Crystal record: BaHgSi (P63/mmc)

This crystal was built from BaZnSi (P63/mmc) by replacing Zn by Hg.

How was it computed?
PBEsol: plane-wave DFT (VASP), gave the structure
HSE06: hybrid DFT (VASP), at the PBEsol geometry
MACE-MPA-0: machine-learned potential, relaxed for itself
r2SCAN: meta-GGA DFT (GPAW), relaxed for itself

Computing times, on virtual CPUs of a shared AMD EPYC server
Method | k-points | One run
PBEsol (VASP) | 9×9×4 | not given
r2SCAN (GPAW) | 9×9×4 | 2.4 min on 4 CPUs
rMS-RPBEl (VASP) | 9×9×4 | not given
HSE06 (VASP) | 8×8×4 | not given
HSE12 (VASP) | 8×8×4 | not given
MACE-MPA-0 | n/a | under 1 s on 1 CPU
One run is the wall time to compute the 6-atom cell from scratch, at fixed geometry with those k-points, plus any analysis of its bands, orbitals and charges, which differs between methods. HSE06 (VASP) takes its exact exchange from every second k-point along each axis. HSE12 (VASP) takes its exact exchange from every second k-point along each axis.

HSE06 tends to make a metal's bands too wide and its moments too large, so a GGA is often nearer to measurement. The density of states is a broadened average over interpolated bands, and can be 20% or more from the value at the Fermi level itself.

Where are the atoms?
{"space_group": "P63/mmc (No. 194)", "abc_angstrom": [4.514, 4.514, 9.641], "angles": [90, 90, 120], "sites": [["Si", "2d", 0.6667, 0.3333, 0.25], ["Hg", "2c", 0.3333, 0.6667, 0.25], ["Ba", "2a", 0, 0, 0]]}

What is known of its stability?
At 0 K, PBEsol finds no imaginary vibration at the zone centre.

What does the calculation predict?
Property | PBEsol | HSE06 | MACE-MPA-0 | r2SCAN
Formation energy (eV/atom) | −0.471 | n/a | −0.373 | −0.480
Volume per atom (Å³) | 28.36 | n/a | 29.85 | 29.70
Bulk modulus (GPa) | 49 | n/a | 43 | 46
Density of states at E_F (states/eV per atom) | 0.31 | 0.16 | n/a | 0.23
Shear modulus (GPa) | 30 | n/a | 26 | 31
Debye temperature from elasticity (K) | 221 | n/a | 209 | 225
Highest phonon at Γ (cm⁻¹) | 245 | n/a | 203 | 234

It has no band gap in PBEsol. It has none in HSE06 or HSE12 either. Local-orbital LDA in the program SIESTA disagrees on the formation energy, giving −0.629 eV/atom.